Crystal record: MgNiPd3Ag4 (Imm2)

MgNiPd3Ag4 was built from MgPd4Au4 (I4/mmm) by replacing Au by Ag, then replacing 25% of the Pd by Ni in an ordered pattern.

VASP relaxed the cell in r2SCAN, with PBE PAW potentials (Mg, Ni, Pd, Ag), a 450 eV cutoff, Gaussian smearing of 0.1 eV. A copy was also relaxed with PBEsol (VASP), the machine-learned potential SevenNet-l3i5 and BEEF-vdW (VASP).

Computing times, on virtual CPUs of a shared Intel Xeon server
Method | k-points | One run
r2SCAN (VASP) | 9×9×9 | 4.2 min on 16 CPUs
PBEsol (VASP) | 9×9×9 | 2.6 min on 4 CPUs
BEEF-vdW (VASP) | 9×9×9 | 2.4 min on 6 CPUs
SevenNet-l3i5 | n/a | under 1 s on 1 CPU
One run is the wall time to compute the 9-atom cell from scratch, at fixed geometry with those k-points, plus any analysis of its bands, orbitals and charges, which differs between methods.

The properties listed below are for a state with no moment on Ni. BEEF-vdW is a GGA with nonlocal correlation for dispersion forces, fitted with surface chemistry in mind. The density of states is a broadened average over interpolated bands, and can be 20% or more from the value at the Fermi level itself. A review of the runs doubts the density of states and formation energy from r2SCAN (VASP), as a missing or small moment may come from starting with too little spin, or none.

Property | r2SCAN | PBEsol | SevenNet-l3i5 | BEEF-vdW
Formation energy (eV/atom) | −0.095 | −0.110 | −0.080 | −0.108
Volume per atom (Å³) | 15.60 | 15.17 | 16.28 | 16.57
Bulk modulus (GPa) | n/a | n/a | 113 | n/a
Density of states within 0.4 eV of E_F (states/eV per atom) | 0.67 | 0.72 | n/a | 0.77

It has no band gap in r2SCAN, and the states at the Fermi level are mainly Ni d and Pd d.

At 0 K, SevenNet-l3i5 finds no imaginary vibration in a supercell of 72 atoms. Its r2SCAN energy of mixing from MgPd4Ag4 and MgNi4Ag4 in the I4/mmm structure is +17 meV/atom.

{"space_group": "Imm2 (No. 44)", "abc_angstrom": [4.006, 8.345, 8.4], "angles": [90, 90, 90], "sites": [["Mg", "2a", 0, 0, 0.0012], ["Ni", "2a", 0, 0, 0.6535], ["Pd", "2a", 0, 0, 0.3376], ["Pd", "4d", 0, 0.3368, 0.004], ["Ag", "4d", 0, 0.3288, 0.6688], ["Ag", "4d", 0, 0.3365, 0.331]]}